Relaxed structures: In3Al2P4Sb

One point defect at a time was put into In3Al2P4Sb: In-on-Al antisite (next to 3 P and 1 Sb); Al vacancy (next to 1 P and 3 Sb); In vacancy (site 3 of 3). The perfect cell has 30 atoms. Its lattice was held, and the atoms relaxed.

In3Al2P4Sb (Cm), relaxed in r2SCAN:
{"group": "Cm", "cell": {"a": 7.192, "b": 4.152, "c": 17.154, "beta": 98.03}, "sites": [["Al", "2a", 0.2027, 0, 0.6074], ["Al", "2a", 0.297, 0.5, 0.3914], ["In", "2a", 0.0001, 0, 0.0001], ["In", "2a", 0.0993, 0.5, 0.7984], ["In", "2a", 0.4005, 0, 0.2015], ["P", "2a", 0.0492, 0.5, 0.6468], ["P", "2a", 0.2508, 0.5, 0.2526], ["P", "2a", 0.3505, 0, 0.0512], ["P", "2a", 0.4497, 0.5, 0.8497], ["Sb", "2a", 0.1501, 0, 0.4508]]}

In3Al2P4Sb (Cm), relaxed in PBEsol:
{"group": "Cm", "cell": {"a": 7.163, "b": 4.136, "c": 17.083, "beta": 98.03}, "sites": [["Al", "2a", 0.2032, 0, 0.6088], ["Al", "2a", 0.2969, 0.5, 0.392], ["In", "2a", 0.0997, 0.5, 0.7988], ["In", "2a", 0.4007, 0, 0.2015], ["In", "2a", 0.4998, 0.5, 0], ["P", "2a", 0.0504, 0, 0.1503], ["P", "2a", 0.1495, 0.5, 0.9491], ["P", "2a", 0.2494, 0, 0.748], ["P", "2a", 0.4505, 0, 0.3529], ["Sb", "2a", 0.3499, 0.5, 0.5488]]}

In3Al2P4Sb (Cm), relaxed in r2SCAN+rVV10:
{"group": "Cm", "cell": {"a": 7.169, "b": 4.139, "c": 17.101, "beta": 98.03}, "sites": [["Al", "2a", 0.203, 0, 0.6086], ["Al", "2a", 0.2973, 0.5, 0.3923], ["In", "2a", 0.0996, 0.5, 0.7987], ["In", "2a", 0.4006, 0, 0.2015], ["In", "2a", 0.4999, 0.5, 0.9999], ["P", "2a", 0.0502, 0, 0.1502], ["P", "2a", 0.1495, 0.5, 0.9489], ["P", "2a", 0.2492, 0, 0.7476], ["P", "2a", 0.4508, 0, 0.3531], ["Sb", "2a", 0.3498, 0.5, 0.549]]}

A neutral In-on-Al antisite (next to 3 P and 1 Sb) in In3Al2P4Sb (Cm), 30-atom cell, relaxed in r2SCAN:
30
Lattice="-6.2281 -3.5958 0 -6.2281 3.5958 0 2.076 -1.1986 -16.9855" pbc="T T T"
In -6.232 -1.202 -16.971
In -2.075 -1.193 -16.971
In -4.146 2.394 -16.981
P -4.151 -2.401 -16.124
P -6.224 1.2 -16.124
P -2.078 1.2 -16.108
In -4.152 -2.404 -13.578
In -6.223 1.202 -13.578
In -2.083 1.202 -13.566
P -8.295 0.008 -12.716
P -4.154 -0.012 -12.716
P -0.009 0.005 -12.717
Al -8.274 0.02 -10.365
Al -4.155 -0.036 -10.365
Al -0.03 0.018 -10.366
Sb -4.152 2.397 -9.484
Sb -6.23 -1.199 -9.316
Sb -2.077 -1.196 -9.316
In -4.15 2.396 -6.703
Al -6.227 -1.2 -6.648
Al -2.075 -1.199 -6.648
P -4.15 -2.273 -5.952
P -6.335 1.135 -5.952
P -1.966 1.135 -5.951
In -4.152 -2.377 -3.394
In -6.245 1.188 -3.394
In -2.062 1.19 -3.393
P -8.319 -0.007 -2.532
P -4.153 0.016 -2.532
P 0.012 -0.007 -2.539

A neutral In-on-Al antisite (next to 3 P and 1 Sb) in In3Al2P4Sb (Cm), 30-atom cell, relaxed in PBEsol:
30
Lattice="-6.2036 -3.5817 0 -6.2036 3.5817 0 2.0679 -1.1939 -16.9149" pbc="T T T"
In -6.208 -1.197 -16.901
In -2.067 -1.189 -16.901
In -4.13 2.384 -16.912
P -4.134 -2.392 -16.061
P -6.199 1.195 -16.061
P -2.07 1.195 -16.045
In -4.136 -2.394 -13.527
In -6.198 1.198 -13.527
In -2.075 1.198 -13.514
P -8.262 0.009 -12.673
P -4.139 -0.012 -12.673
P -0.009 0.005 -12.673
Al -8.239 0.022 -10.324
Al -4.139 -0.039 -10.324
Al -0.034 0.019 -10.325
Sb -4.136 2.388 -9.444
Sb -6.206 -1.194 -9.267
Sb -2.069 -1.192 -9.267
In -4.134 2.387 -6.674
Al -6.202 -1.195 -6.61
Al -2.066 -1.195 -6.61
P -4.133 -2.272 -5.923
P -6.302 1.134 -5.923
P -1.965 1.134 -5.922
In -4.135 -2.369 -3.377
In -6.22 1.184 -3.377
In -2.055 1.187 -3.377
P -8.285 -0.006 -2.521
P -4.137 0.015 -2.521
P 0.011 -0.006 -2.529

A neutral In-on-Al antisite (next to 3 P and 1 Sb) in In3Al2P4Sb (Cm), 30-atom cell, relaxed in r2SCAN+rVV10:
30
Lattice="-6.2083 -3.5844 0 -6.2083 3.5844 0 2.0694 -1.1948 -16.9329" pbc="T T T"
In -6.213 -1.198 -16.919
In -2.068 -1.189 -16.919
In -4.133 2.386 -16.93
P -4.138 -2.394 -16.076
P -6.204 1.196 -16.076
P -2.072 1.196 -16.059
In -4.139 -2.397 -13.538
In -6.202 1.199 -13.538
In -2.076 1.199 -13.525
P -8.268 0.009 -12.68
P -4.142 -0.013 -12.68
P -0.009 0.005 -12.68
Al -8.247 0.021 -10.333
Al -4.141 -0.037 -10.333
Al -0.031 0.018 -10.334
Sb -4.139 2.39 -9.452
Sb -6.211 -1.195 -9.284
Sb -2.07 -1.193 -9.284
In -4.137 2.389 -6.679
Al -6.207 -1.196 -6.625
Al -2.068 -1.195 -6.625
P -4.137 -2.267 -5.933
P -6.314 1.132 -5.933
P -1.961 1.132 -5.932
In -4.139 -2.37 -3.382
In -6.225 1.185 -3.382
In -2.056 1.187 -3.382
P -8.292 -0.007 -2.524
P -4.14 0.016 -2.524
P 0.012 -0.007 -2.532

A neutral Al vacancy (next to 1 P and 3 Sb) in In3Al2P4Sb (Cm), 30-atom cell, relaxed in r2SCAN:
29
Lattice="-6.2281 -3.5958 0 -6.2281 3.5958 0 2.076 -1.1986 -16.9855" pbc="T T T"
In -4.159 -4.789 -16.958
In -6.236 -1.196 -16.958
In -2.089 -1.191 -16.975
P -4.158 -2.386 -16.089
P -6.239 1.205 -16.105
P -2.089 1.199 -16.089
In -4.177 -2.303 -13.494
In -6.191 1.177 -13.52
In -2.17 1.173 -13.494
P -8.326 0.016 -12.685
P -0.025 0.011 -12.685
P -4.194 0.024 -12.484
Al -8.293 0.009 -10.325
Al -0.002 -0.014 -10.325
Sb -5.915 -1.04 -9.416
Sb -2.384 -1.021 -9.395
Sb -4.133 2.046 -9.416
Al -6.184 -1.203 -6.719
Al -2.066 -1.204 -6.721
Al -4.126 2.361 -6.719
P -8.267 -2.403 -6.032
P -4.128 -2.427 -6.032
P -6.215 1.191 -6.031
In -8.29 -2.395 -3.44
In -4.146 -2.411 -3.44
In -6.227 1.198 -3.437
P -6.222 -3.598 -2.552
P -8.299 -0.004 -2.552
P -4.145 -0.004 -2.575

A neutral Al vacancy (next to 1 P and 3 Sb) in In3Al2P4Sb (Cm), 30-atom cell, relaxed in PBEsol:
29
Lattice="-6.2036 -3.5817 0 -6.2036 3.5817 0 2.0679 -1.1939 -16.9149" pbc="T T T"
In -4.14 -4.769 -16.881
In -6.211 -1.193 -16.881
In -2.073 -1.191 -16.898
P -4.138 -2.373 -16.005
P -6.205 1.195 -16.014
P -2.082 1.189 -16.005
In -4.151 -2.288 -13.415
In -6.145 1.16 -13.431
In -2.162 1.157 -13.415
P -8.286 0.01 -12.625
P -0.016 0.008 -12.625
P -4.162 0.015 -12.33
Al -8.264 0.004 -10.258
Al 0 -0.008 -10.258
Sb -5.852 -1.001 -9.42
Sb -2.413 -0.994 -9.407
Sb -4.126 1.987 -9.42
Al -6.167 -1.191 -6.721
Al -2.068 -1.194 -6.724
Al -4.12 2.355 -6.721
P -8.242 -2.389 -6.026
P -4.12 -2.413 -6.026
P -6.2 1.192 -6.021
In -8.26 -2.384 -3.44
In -4.133 -2.399 -3.44
In -6.207 1.196 -3.431
P -4.13 -0.003 -2.565
P -6.201 -3.58 -2.541
P -8.272 -0.003 -2.541

A neutral Al vacancy (next to 1 P and 3 Sb) in In3Al2P4Sb (Cm), 30-atom cell, relaxed in r2SCAN+rVV10:
29
Lattice="-6.2083 -3.5844 0 -6.2083 3.5844 0 2.0694 -1.1948 -16.9329" pbc="T T T"
In -4.145 -4.773 -16.904
In -6.217 -1.193 -16.904
In -2.081 -1.188 -16.922
P -6.218 1.2 -16.05
P -4.144 -2.377 -16.035
P -2.083 1.194 -16.035
In -6.165 1.17 -13.474
In -4.162 -2.29 -13.448
In -2.167 1.165 -13.448
P -8.299 0.015 -12.648
P -0.024 0.011 -12.648
P -4.179 0.023 -12.414
Al -8.266 0.007 -10.292
Al 0 -0.014 -10.292
Sb -5.884 -1.028 -9.396
Sb -2.385 -1.012 -9.376
Sb -4.121 2.025 -9.396
Al -6.166 -1.198 -6.703
Al -2.061 -1.2 -6.705
Al -4.115 2.354 -6.703
P -8.241 -2.394 -6.018
P -4.116 -2.419 -6.018
P -6.197 1.188 -6.015
In -8.263 -2.387 -3.432
In -4.134 -2.403 -3.432
In -6.209 1.195 -3.427
P -4.132 -0.004 -2.567
P -6.203 -3.585 -2.542
P -8.274 -0.004 -2.542

A neutral In vacancy (site 3 of 3) in In3Al2P4Sb (Cm), 30-atom cell, spin-polarized, relaxed in r2SCAN:
29
Lattice="-6.2281 -3.5958 0 -6.2281 3.5958 0 2.076 -1.1986 -16.9855" pbc="T T T"
In -10.346 -1.181 -16.914
In -6.226 -1.238 -16.914
In -2.109 -1.179 -16.913
P -6.227 1.198 -16.197
P -8.302 -2.397 -16.042
P -4.151 -2.399 -16.042
In -8.302 -2.394 -13.449
In -4.154 -2.4 -13.449
P -0.002 -0.205 -12.806
P -8.128 0.104 -12.806
P -4.321 0.097 -12.802
Al -8.289 0.011 -10.504
Al -4.17 0.01 -10.499
Al -0.002 -0.018 -10.504
Sb -10.379 -1.194 -9.339
Sb -6.231 -1.202 -9.339
Sb -2.079 -1.197 -9.337
Al -10.376 -1.196 -6.65
Al -6.228 -1.204 -6.65
Al -2.08 -1.196 -6.65
P -4.152 -2.398 -5.975
P -6.227 1.198 -5.985
P -2.076 1.199 -5.975
In -4.152 -2.396 -3.381
In -6.23 1.2 -3.389
In -2.077 1.198 -3.381
P -8.304 0.003 -2.514
P -4.154 0.001 -2.513
P -0.002 -0.002 -2.514

A neutral In vacancy (site 3 of 3) in In3Al2P4Sb (Cm), 30-atom cell, spin-polarized, relaxed in PBEsol (doubtful):
29
Lattice="-6.2036 -3.5817 0 -6.2036 3.5817 0 2.0679 -1.1939 -16.9149" pbc="T T T"
In -1.997 -1.235 -16.793
In -6.208 -1.1 -16.791
In -4.219 2.344 -16.791
P -8.276 -2.384 -16.03
P -4.141 -2.386 -16.03
P -6.212 1.198 -15.707
In -4.141 -2.385 -13.459
In -2.073 1.197 -13.459
P -0.005 -0.24 -12.83
P -8.066 0.125 -12.83
P -4.346 0.121 -12.824
Al -8.245 0.009 -10.515
Al -4.144 0.005 -10.511
Al 0.005 -0.027 -10.515
Sb -10.33 -1.196 -9.332
Sb -6.197 -1.201 -9.332
Sb -2.061 -1.198 -9.323
Al -10.329 -1.192 -6.629
Al -6.2 -1.204 -6.629
Al -2.07 -1.193 -6.62
P -6.196 1.19 -5.962
P -8.267 -2.386 -5.947
P -4.135 -2.392 -5.947
In -6.203 1.194 -3.354
In -8.274 -2.384 -3.343
In -4.141 -2.388 -3.343
P -8.272 0.013 -2.474
P -4.13 -0.003 -2.474
P -0.012 -0.007 -2.474

A neutral In vacancy (site 3 of 3) in In3Al2P4Sb (Cm), 30-atom cell, spin-polarized, relaxed in r2SCAN+rVV10:
29
Lattice="-6.2083 -3.5844 0 -6.2083 3.5844 0 2.0694 -1.1948 -16.9329" pbc="T T T"
In -2.091 -1.182 -16.85
In -10.324 -1.184 -16.848
In -6.206 -1.221 -16.848
P -6.208 1.195 -16.081
P -4.137 -2.391 -15.993
P -2.067 1.194 -15.993
In -4.139 -2.388 -13.411
In -2.071 1.194 -13.411
P 0.001 -0.225 -12.788
P -8.082 0.112 -12.788
P -4.335 0.113 -12.785
Al -8.256 0.012 -10.488
Al -4.16 0.012 -10.486
Al 0 -0.025 -10.488
Sb -10.34 -1.19 -9.316
Sb -6.209 -1.203 -9.316
Sb -2.075 -1.192 -9.314
Al -10.342 -1.191 -6.63
Al -6.209 -1.201 -6.63
Al -2.075 -1.192 -6.629
P -8.278 -2.388 -5.955
P -4.14 -2.39 -5.955
P -6.208 1.194 -5.968
In -4.141 -2.389 -3.364
In -6.209 1.195 -3.375
In -2.071 1.196 -3.364
P -8.277 0.006 -2.497
P -4.138 0 -2.498
P -0.005 -0.004 -2.497
